Relaxed structures: Sn3Si4

The amount of Al in Sn3Si4 was varied, by putting it in place of one Sn atom (site 4 of 6) in cells of 42 and 14 atoms. In each cell the atoms and the lattice relaxed.

Al substituting for Sn (site 4 of 6) in Sn3Si4 (R3m), 5.56% Al, relaxed in PBE (VASP):
42
Lattice="-6.2836 -3.6278 0.0084 6.2886 -3.6366 -0.0042 2.0702 1.1952 24.3089" pbc="T T T"
Si -4.182 -2.414 0.673
Si 0.009 -2.417 0.669
Si 4.2 -2.42 0.665
Si 0.012 -4.838 1.34
Si -2.086 -1.204 1.34
Si 2.106 -1.206 1.334
Sn 2.068 -1.228 3.947
Sn -0.012 -4.844 3.953
Sn -2.103 -1.223 3.953
Sn -2.096 -3.633 5.288
Sn 2.112 -3.635 5.288
Sn 6.294 -3.624 5.284
Si -2.018 -3.588 7.883
Si 1.993 -3.589 7.881
Si -0.014 -0.113 7.881
Sn 2.09 -6.06 8.681
Al -0.008 -2.427 8.702
Sn 4.184 -2.43 8.677
Si -0.017 -2.432 11.188
Si -4.207 -2.429 11.309
Si 4.175 -2.435 11.301
Sn -0.01 -4.819 12.214
Sn -2.081 -1.233 12.214
Sn 2.056 -1.235 12.21
Si -0.015 -4.852 14.83
Si -2.111 -1.221 14.83
Si 2.076 -1.224 14.826
Sn -2.109 -3.64 15.767
Sn 2.084 -3.643 15.763
Sn 6.274 -3.644 15.759
Si -2.115 -3.643 18.384
Si 2.077 -3.646 18.381
Si 6.268 -3.648 18.376
Sn -4.207 -2.429 19.312
Sn -0.017 -2.432 19.306
Sn 4.174 -2.435 19.304
Si -4.21 -2.431 21.944
Si -0.019 -2.434 21.938
Si 4.172 -2.436 21.935
Si -0.016 -4.854 22.608
Si -2.114 -1.22 22.608
Si 2.077 -1.224 22.604

Al substituting for Sn (site 4 of 6) in Sn3Si4 (R3m), 16.7% Al, spin-polarized, relaxed in PBE (VASP):
14
Lattice="2.0737 3.5918 0 -2.0737 3.5918 0 0 -2.3945 24.3842" pbc="T T T"
Si 0 4.789 0.666
Si 0 2.395 1.35
Sn 0 2.395 3.97
Sn 0 0 5.444
Si 0 0 8.026
Al 0 4.789 8.699
Si 0 4.789 11.188
Sn 0 2.395 12.209
Si 0 2.395 14.823
Sn 0 0 15.791
Si 0 0 18.407
Sn 0 4.789 19.355
Si 0 4.789 21.988
Si 0 2.395 22.676
